Relaxed structures: PtGe2

The outermost plane of Pt on both faces of a (110) film of PtGe2 was replaced by Ni, Pd or Ir. The film has 15 atoms in its cell. They relaxed, at the in-plane lattice that an earlier step gave it.

A (110) film of PtGe2, about 11 Å thick, relaxed in PBEsol:
15
Lattice="4.2418 0 0 0 5.9989 0 0 0 21.4837" pbc="T T F"
Ge 0 1.479 6.438
Ge 0 4.519 6.438
Pt 2.121 2.999 6.691
Ge 2.121 1.469 8.632
Ge 2.121 4.53 8.632
Pt 0 0 8.659
Ge 0 1.507 10.742
Pt 2.121 2.999 10.742
Ge 0 4.492 10.742
Pt 0 0 12.825
Ge 2.121 1.469 12.851
Ge 2.121 4.53 12.851
Pt 2.121 2.999 14.793
Ge 0 1.479 15.046
Ge 0 4.519 15.046

A (110) film of PtGe2, about 11 Å thick, relaxed in r2SCAN:
15
Lattice="4.2418 0 0 0 5.9989 0 0 0 21.4837" pbc="T T F"
Ge 0 1.438 6.4
Ge 0 4.561 6.4
Pt 2.121 2.999 6.675
Ge 2.121 1.47 8.614
Ge 2.121 4.528 8.614
Pt 0 0 8.652
Ge 0 1.504 10.742
Pt 2.121 2.999 10.742
Ge 0 4.495 10.742
Pt 0 0 12.832
Ge 2.121 1.47 12.869
Ge 2.121 4.528 12.869
Pt 2.121 2.999 14.808
Ge 0 1.438 15.084
Ge 0 4.561 15.084

A (110) film of PtGe2, about 11 Å thick, with Ni for the outermost Pt, relaxed in PBEsol:
15
Lattice="4.2418 0 0 0 5.9989 0 0 0 21.6068" pbc="T T F"
Ge 0 1.692 6.689
Ge 0 4.307 6.689
Ni 2.121 2.999 6.916
Pt 0 0 8.748
Ge 2.121 1.508 8.681
Ge 2.121 4.491 8.681
Ge 0 1.518 10.803
Pt 2.121 2.999 10.803
Ge 0 4.481 10.803
Pt 0 0 12.859
Ge 2.121 1.508 12.926
Ge 2.121 4.491 12.926
Ni 2.121 2.999 14.691
Ge 0 1.692 14.918
Ge 0 4.307 14.918

A (110) film of PtGe2, about 11 Å thick, with Ni for the outermost Pt, relaxed in r2SCAN:
15
Lattice="4.2418 0 0 0 5.9989 0 0 0 21.6068" pbc="T T F"
Ge 0 1.698 6.661
Ge 0 4.301 6.661
Ni 2.121 2.999 6.905
Pt 0 0 8.743
Ge 2.121 1.508 8.667
Ge 2.121 4.491 8.667
Ge 0 1.516 10.803
Pt 2.121 2.999 10.803
Ge 0 4.483 10.803
Pt 0 0 12.863
Ge 2.121 1.508 12.94
Ge 2.121 4.491 12.94
Ni 2.121 2.999 14.702
Ge 0 1.698 14.946
Ge 0 4.301 14.946

A (110) film of PtGe2, about 11 Å thick, with Pd for the outermost Pt, relaxed in PBEsol:
15
Lattice="4.2418 0 0 0 5.9989 0 0 0 21.6068" pbc="T T F"
Ge 0 1.413 6.515
Ge 0 4.586 6.515
Pd 2.121 2.999 6.707
Ge 2.121 1.482 8.668
Ge 2.121 4.516 8.668
Pt 0 0 8.75
Ge 0 1.505 10.803
Pt 2.121 2.999 10.803
Ge 0 4.494 10.803
Pt 0 0 12.857
Ge 2.121 1.482 12.939
Ge 2.121 4.516 12.939
Pd 2.121 2.999 14.9
Ge 0 1.413 15.092
Ge 0 4.586 15.092

A (110) film of PtGe2, about 11 Å thick, with Pd for the outermost Pt, relaxed in r2SCAN:
15
Lattice="4.2418 0 0 0 5.9989 0 0 0 21.6068" pbc="T T F"
Ge 0 1.373 6.483
Ge 0 4.626 6.483
Pd 2.121 2.999 6.674
Ge 2.121 1.488 8.649
Ge 2.121 4.511 8.649
Pt 0 0 8.746
Ge 0 1.501 10.803
Pt 2.121 2.999 10.803
Ge 0 4.498 10.803
Pt 0 0 12.86
Ge 2.121 1.488 12.958
Ge 2.121 4.511 12.958
Pd 2.121 2.999 14.933
Ge 0 1.373 15.124
Ge 0 4.626 15.124

A (110) film of PtGe2, about 11 Å thick, with Ir for the outermost Pt, relaxed in PBEsol:
15
Lattice="4.2418 0 0 0 5.9989 0 0 0 21.6068" pbc="T T F"
Ge 0 1.609 6.583
Ge 0 4.39 6.583
Ir 2.121 2.999 6.77
Pt 0 0 8.697
Ge 2.121 1.495 8.673
Ge 2.121 4.504 8.673
Ge 0 1.516 10.803
Pt 2.121 2.999 10.803
Ge 0 4.483 10.803
Pt 0 0 12.91
Ge 2.121 1.495 12.934
Ge 2.121 4.504 12.934
Ir 2.121 2.999 14.837
Ge 0 1.609 15.024
Ge 0 4.39 15.024

A (110) film of PtGe2, about 11 Å thick, with Ir for the outermost Pt, relaxed in r2SCAN:
15
Lattice="4.2418 0 0 0 5.9989 0 0 0 21.6068" pbc="T T F"
Ge 0 1.602 6.544
Ge 0 4.397 6.544
Ir 2.121 2.999 6.75
Pt 0 0 8.689
Ge 2.121 1.499 8.653
Ge 2.121 4.5 8.653
Ge 0 1.512 10.803
Pt 2.121 2.999 10.803
Ge 0 4.487 10.803
Pt 0 0 12.918
Ge 2.121 1.499 12.954
Ge 2.121 4.5 12.954
Ir 2.121 2.999 14.856
Ge 0 1.602 15.062
Ge 0 4.397 15.062
